Relaxed structures: CaRh2GeP

Films of CaRh2GeP with (100) faces were cut to different thicknesses. Each has the bulk's composition, and bare surfaces. The in-plane lattice was held at the bulk's, and all atoms relaxed.

CaRh2GeP (I4mm), relaxed in r2SCAN+D3(BJ):
{"group": "I4mm", "cell": {"a": 4.036, "c": 10.099}, "sites": [["Ca", "2a", 0, 0, 0.9995], ["Ge", "2a", 0, 0, 0.6204], ["P", "2a", 0, 0, 0.3765], ["Rh", "4b", 0, 0.5, 0.259]]}

The (100) surface of CaRh2GeP (I4mm), 4.0 Å film, relaxed in r2SCAN:
10
Lattice="4.056 0 0 0 10.1795 0 0 0 15.0119" pbc="T T F"
Ge 2.028 8.992 6.063
Rh 0 7.77 6.346
P 2.028 1.39 6.73
Ca 2.028 4.813 6.7
Rh 0 2.338 6.947
Rh 2.028 7.427 8.065
P 0 6.48 8.282
Ca 0 9.902 8.312
Rh 2.028 2.681 8.666
Ge 0 3.902 8.949

The (100) surface of CaRh2GeP (I4mm), 4.0 Å film, relaxed in PBEsol:
10
Lattice="4.0294 0 0 0 10.1209 0 0 0 15.0119" pbc="T T F"
Ge 2.015 8.94 6.112
Rh 0 7.706 6.417
P 2.015 1.354 6.672
Ca 2.015 4.835 6.691
Rh 0 2.322 6.875
Rh 2.015 7.382 8.137
P 0 6.415 8.339
Ca 0 9.895 8.321
Rh 2.015 2.645 8.595
Ge 0 3.879 8.9

The (100) surface of CaRh2GeP (I4mm), 4.0 Å film, relaxed in r2SCAN+D3(BJ):
10
Lattice="4.0354 0 0 0 10.0989 0 0 0 15.0119" pbc="T T F"
Ge 2.018 8.927 6.067
Rh 0 7.692 6.358
P 2.018 1.371 6.702
Ca 2.018 4.784 6.674
Rh 0 2.329 6.923
Rh 2.018 7.378 8.089
P 0 6.42 8.31
Ca 0 9.833 8.338
Rh 2.018 2.642 8.654
Ge 0 3.877 8.945

The (100) surface of CaRh2GeP (I4mm), 6.0 Å film, relaxed in r2SCAN:
15
Lattice="4.056 0 0 0 10.1795 0 0 0 17.0237" pbc="T T F"
Ge 2.028 8.901 6.321
P 2.028 1.301 6.449
Ca 2.028 5.121 6.516
Rh 0 2.326 6.604
Rh 0 7.663 6.633
Rh 2.028 2.478 8.512
Ge 0 3.801 8.512
P 0 6.408 8.512
Rh 2.028 7.524 8.512
Ca 0 10.162 8.512
Rh 0 2.326 10.42
Rh 0 7.663 10.391
Ca 2.028 5.121 10.508
P 2.028 1.301 10.575
Ge 2.028 8.901 10.703

The (100) surface of CaRh2GeP (I4mm), 6.0 Å film, relaxed in PBEsol:
15
Lattice="4.0294 0 0 0 10.1209 0 0 0 17.0237" pbc="T T F"
Ge 2.015 8.865 6.33
P 2.015 1.285 6.457
Ca 2.015 5.097 6.525
Rh 0 2.313 6.611
Rh 0 7.611 6.637
Rh 2.015 2.455 8.512
Ge 0 3.797 8.512
P 0 6.359 8.512
Rh 2.015 7.478 8.512
Ca 0 10.099 8.512
Rh 0 2.313 10.413
Rh 0 7.611 10.387
Ca 2.015 5.097 10.499
P 2.015 1.285 10.567
Ge 2.015 8.865 10.693

The (100) surface of CaRh2GeP (I4mm), 6.0 Å film, relaxed in r2SCAN+D3(BJ):
15
Lattice="4.0354 0 0 0 10.0989 0 0 0 17.0237" pbc="T T F"
Ge 2.018 8.832 6.311
P 2.018 1.293 6.441
Ca 2.018 5.071 6.487
Rh 0 2.322 6.6
Rh 0 7.591 6.627
Rh 2.018 2.457 8.512
Ge 0 3.791 8.512
P 0 6.344 8.512
Rh 2.018 7.465 8.512
Ca 0 10.079 8.512
Rh 0 2.322 10.423
Rh 0 7.591 10.397
Ca 2.018 5.071 10.536
P 2.018 1.293 10.582
Ge 2.018 8.832 10.713

The (100) surface of CaRh2GeP (I4mm), 8.0 Å film, relaxed in r2SCAN:
20
Lattice="4.056 0 0 0 10.1795 0 0 0 19.0356" pbc="T T F"
Ge 2.028 8.885 6.256
P 2.028 1.344 6.435
Ca 2.028 5.06 6.523
Rh 0 2.348 6.632
Rh 0 7.653 6.593
Ca 0 10.163 8.379
Rh 2.028 2.473 8.543
Ge 0 3.832 8.542
P 0 6.398 8.481
Rh 2.028 7.538 8.477
Rh 0 7.562 10.492
Ge 2.028 8.922 10.493
P 2.028 1.309 10.555
Rh 0 2.448 10.559
Ca 2.028 5.073 10.656
Rh 2.028 2.563 12.443
Rh 2.028 7.438 12.403
Ca 0 10.15 12.512
P 0 6.434 12.6
Ge 0 3.795 12.779

The (100) surface of CaRh2GeP (I4mm), 8.0 Å film, relaxed in PBEsol:
20
Lattice="4.0294 0 0 0 10.1209 0 0 0 19.0356" pbc="T T F"
Ge 2.015 8.859 6.28
P 2.015 1.316 6.451
Ca 2.015 5.043 6.536
Rh 0 2.33 6.638
Rh 0 7.606 6.608
Ca 0 10.102 8.402
Rh 2.015 2.449 8.543
Ge 0 3.823 8.54
P 0 6.354 8.49
Rh 2.015 7.493 8.486
P 2.015 1.293 10.546
Rh 0 2.432 10.55
Rh 0 7.509 10.493
Ge 2.015 8.883 10.496
Ca 2.015 5.041 10.634
Rh 2.015 2.545 12.428
Rh 2.015 7.39 12.397
Ca 0 10.103 12.5
P 0 6.377 12.584
Ge 0 3.798 12.755

The (100) surface of CaRh2GeP (I4mm), 8.0 Å film, relaxed in r2SCAN+D3(BJ):
20
Lattice="4.0354 0 0 0 10.0989 0 0 0 19.0356" pbc="T T F"
Ge 2.018 8.825 6.254
P 2.018 1.33 6.431
Ca 2.018 5.01 6.5
Rh 0 2.341 6.631
Rh 0 7.582 6.59
Ca 0 10.082 8.387
Rh 2.018 2.451 8.544
Ge 0 3.815 8.546
P 0 6.337 8.484
Rh 2.018 7.481 8.476
Rh 0 7.5 10.491
Ge 2.018 8.864 10.49
P 2.018 1.287 10.552
Rh 0 2.432 10.56
Ca 2.018 5.032 10.648
Rh 2.018 2.533 12.446
Rh 2.018 7.391 12.404
Ca 0 10.059 12.535
P 0 6.379 12.604
Ge 0 3.775 12.782

The (100) surface of CaRh2GeP (I4mm), 10.1 Å film, relaxed in r2SCAN:
25
Lattice="4.056 0 0 0 10.1795 0 0 0 21.0474" pbc="T T F"
Ge 2.028 8.876 6.245
P 2.028 1.322 6.406
Ca 2.028 5.094 6.484
Rh 0 2.335 6.604
Rh 0 7.662 6.62
Ca 0 10.162 8.373
Rh 2.028 2.46 8.516
Ge 0 3.827 8.495
P 0 6.399 8.492
Rh 2.028 7.537 8.514
P 2.028 1.287 10.524
Rh 0 2.436 10.524
Ca 2.028 5.099 10.524
Rh 0 7.571 10.524
Ge 2.028 8.952 10.524
Rh 2.028 2.46 12.531
Rh 2.028 7.537 12.533
Ge 0 3.827 12.553
P 0 6.399 12.555
Ca 0 10.162 12.675
Rh 0 2.335 14.444
Rh 0 7.662 14.428
P 2.028 1.322 14.642
Ca 2.028 5.094 14.563
Ge 2.028 8.876 14.802

The (100) surface of CaRh2GeP (I4mm), 10.1 Å film, relaxed in PBEsol:
25
Lattice="4.0294 0 0 0 10.1209 0 0 0 21.0474" pbc="T T F"
Ge 2.015 8.854 6.28
P 2.015 1.299 6.435
Ca 2.015 5.071 6.511
Rh 0 2.321 6.624
Rh 0 7.615 6.639
Ca 0 10.102 8.404
Rh 2.015 2.438 8.527
Ge 0 3.821 8.509
P 0 6.351 8.505
Rh 2.015 7.491 8.522
P 2.015 1.27 10.524
Rh 0 2.418 10.524
Ca 2.015 5.067 10.524
Rh 0 7.515 10.524
Ge 2.015 8.909 10.524
Rh 2.015 2.438 12.52
Ge 0 3.821 12.538
P 0 6.351 12.542
Rh 2.015 7.491 12.525
Ca 0 10.102 12.644
Rh 0 2.321 14.424
Rh 0 7.615 14.409
Ca 2.015 5.071 14.536
P 2.015 1.299 14.612
Ge 2.015 8.854 14.768

The (100) surface of CaRh2GeP (I4mm), 10.1 Å film, relaxed in r2SCAN+D3(BJ):
25
Lattice="4.0354 0 0 0 10.0989 0 0 0 21.0474" pbc="T T F"
Ge 2.018 8.819 6.248
P 2.018 1.306 6.408
Ca 2.018 5.044 6.473
Rh 0 2.327 6.606
Rh 0 7.594 6.62
Ca 0 10.079 8.389
Rh 2.018 2.438 8.521
Ge 0 3.811 8.502
P 0 6.336 8.496
Rh 2.018 7.48 8.516
P 2.018 1.268 10.524
Rh 0 2.419 10.524
Ca 2.018 5.057 10.524
Rh 0 7.507 10.524
Ge 2.018 8.887 10.524
Rh 2.018 2.438 12.527
Ge 0 3.811 12.545
Rh 2.018 7.48 12.532
P 0 6.336 12.551
Ca 0 10.079 12.659
Rh 0 2.327 14.441
Rh 0 7.594 14.428
P 2.018 1.306 14.639
Ca 2.018 5.044 14.575
Ge 2.018 8.819 14.799
